Relaxed structures: Sc5Rh6Ga

Films of Sc5Rh6Ga with (001) faces were cut to different thicknesses. Each has the bulk's composition, and bare surfaces. Indices refer to the conventional cell of the ordered crystal (Immm). On the cubic axes of the simpler crystal in which Sc and Ga aren't told apart, (001) is of the type {110}. The in-plane lattice was held at the bulk's, and all atoms relaxed.

Sc5Rh6Ga (Immm), relaxed in PBEsol:
{"group": "Immm", "cell": {"a": 4.446, "b": 6.33, "c": 13.313}, "sites": [["Ga", "2d", 0, 0.5, 0], ["Rh", "4h", 0, 0.2504, 0.5], ["Rh", "8l", 0, 0.2514, 0.1652], ["Sc", "2a", 0, 0, 0], ["Sc", "4i", 0, 0, 0.3402], ["Sc", "4j", 0, 0.5, 0.3311]]}

The (001) surface of Sc5Rh6Ga (Immm), 6.7 Å film, relaxed in r2SCAN:
12
Lattice="6.3723 0 0 0 4.4789 0 0 0 17.4978" pbc="T T F"
Sc 3.186 0 6.389
Sc 0 0 6.597
Rh 1.582 2.239 6.695
Rh 4.791 2.239 6.695
Rh 1.591 0 8.749
Rh 4.781 0 8.749
Ga 0 2.239 8.749
Sc 3.186 2.239 8.749
Rh 1.582 2.239 10.803
Rh 4.791 2.239 10.803
Sc 0 0 10.901
Sc 3.186 0 11.109

The (001) surface of Sc5Rh6Ga (Immm), 6.7 Å film, relaxed in PBEsol:
12
Lattice="6.3299 0 0 0 4.446 0 0 0 17.4978" pbc="T T F"
Sc 3.165 0 6.403
Sc 0 0 6.602
Rh 1.573 2.223 6.707
Rh 4.756 2.223 6.707
Rh 1.58 0 8.749
Rh 4.75 0 8.749
Ga 0 2.223 8.749
Sc 3.165 2.223 8.749
Rh 1.573 2.223 10.791
Rh 4.756 2.223 10.791
Sc 0 0 10.895
Sc 3.165 0 11.095

The (001) surface of Sc5Rh6Ga (Immm), 13.3 Å film, relaxed in r2SCAN:
24
Lattice="6.3723 0 0 0 4.4789 0 0 0 24.1544" pbc="T T F"
Sc 3.186 0 6.355
Sc 0 0 6.561
Rh 1.587 2.239 6.693
Rh 4.786 2.239 6.693
Rh 1.593 0 8.715
Rh 4.78 0 8.715
Ga 0 2.239 8.743
Sc 3.186 2.239 8.71
Sc 0 0 10.85
Rh 1.574 2.239 10.945
Rh 4.799 2.239 10.945
Sc 3.186 0 10.983
Rh 1.612 0 13.21
Rh 4.76 0 13.21
Sc 0 2.239 13.171
Sc 3.186 2.239 13.304
Sc 0 0 15.445
Ga 3.186 0 15.411
Rh 1.593 2.239 15.439
Rh 4.779 2.239 15.439
Rh 1.6 0 17.462
Rh 4.773 0 17.462
Sc 3.186 2.239 17.594
Sc 0 2.239 17.799

The (001) surface of Sc5Rh6Ga (Immm), 13.3 Å film, relaxed in PBEsol:
24
Lattice="6.3299 0 0 0 4.446 0 0 0 24.1544" pbc="T T F"
Sc 3.165 0 6.4
Sc 0 0 6.586
Rh 1.577 2.223 6.73
Rh 4.753 2.223 6.73
Rh 1.58 0 8.734
Rh 4.75 0 8.734
Sc 3.165 2.223 8.738
Ga 0 2.223 8.771
Sc 0 0 10.864
Sc 3.165 0 10.986
Rh 1.564 2.223 10.957
Rh 4.765 2.223 10.957
Rh 1.601 0 13.198
Rh 4.729 0 13.198
Sc 0 2.223 13.168
Sc 3.165 2.223 13.291
Sc 0 0 15.416
Ga 3.165 0 15.383
Rh 1.585 2.223 15.42
Rh 4.745 2.223 15.42
Rh 1.588 0 17.424
Rh 4.742 0 17.424
Sc 3.165 2.223 17.569
Sc 0 2.223 17.754

The (001) surface of Sc5Rh6Ga (Immm), 20.0 Å film, relaxed in r2SCAN:
36
Lattice="6.3723 0 0 0 4.4789 0 0 0 30.811" pbc="T T F"
Sc 3.186 0 6.34
Sc 0 0 6.55
Rh 1.589 2.239 6.674
Rh 4.783 2.239 6.674
Rh 1.593 0 8.7
Rh 4.78 0 8.7
Ga 0 2.239 8.722
Sc 3.186 2.239 8.691
Sc 0 0 10.829
Rh 1.577 2.239 10.921
Rh 4.795 2.239 10.921
Sc 3.186 0 10.962
Sc 0 2.239 13.14
Rh 1.605 0 13.191
Rh 4.767 0 13.191
Sc 3.186 2.239 13.27
Sc 0 0 15.406
Ga 3.186 0 15.406
Rh 1.589 2.239 15.406
Rh 4.783 2.239 15.406
Sc 3.186 2.239 17.541
Rh 1.605 0 17.62
Rh 4.767 0 17.62
Sc 0 2.239 17.671
Sc 3.186 0 19.849
Rh 1.577 2.239 19.89
Rh 4.795 2.239 19.89
Sc 0 0 19.982
Rh 1.593 0 22.111
Rh 4.78 0 22.111
Ga 0 2.239 22.089
Sc 3.186 2.239 22.12
Rh 1.589 2.239 24.137
Rh 4.783 2.239 24.137
Sc 0 0 24.261
Sc 3.186 0 24.471

The (001) surface of Sc5Rh6Ga (Immm), 20.0 Å film, relaxed in PBEsol:
36
Lattice="6.3299 0 0 0 4.446 0 0 0 30.811" pbc="T T F"
Sc 3.165 0 6.405
Sc 0 0 6.59
Rh 1.579 2.223 6.732
Rh 4.751 2.223 6.732
Rh 1.58 0 8.74
Rh 4.75 0 8.74
Sc 3.165 2.223 8.74
Ga 0 2.223 8.772
Sc 0 0 10.865
Sc 3.165 0 10.988
Rh 1.567 2.223 10.955
Rh 4.763 2.223 10.955
Rh 1.594 0 13.204
Rh 4.736 0 13.204
Sc 0 2.223 13.158
Sc 3.165 2.223 13.279
Sc 0 0 15.406
Ga 3.165 0 15.406
Rh 1.58 2.223 15.406
Rh 4.75 2.223 15.406
Sc 3.165 2.223 17.533
Rh 1.594 0 17.607
Rh 4.736 0 17.607
Sc 0 2.223 17.653
Sc 3.165 0 19.824
Sc 0 0 19.946
Rh 1.567 2.223 19.856
Rh 4.763 2.223 19.856
Ga 0 2.223 22.039
Rh 1.58 0 22.071
Rh 4.75 0 22.071
Sc 3.165 2.223 22.071
Rh 1.579 2.223 24.079
Rh 4.751 2.223 24.079
Sc 0 0 24.221
Sc 3.165 0 24.406
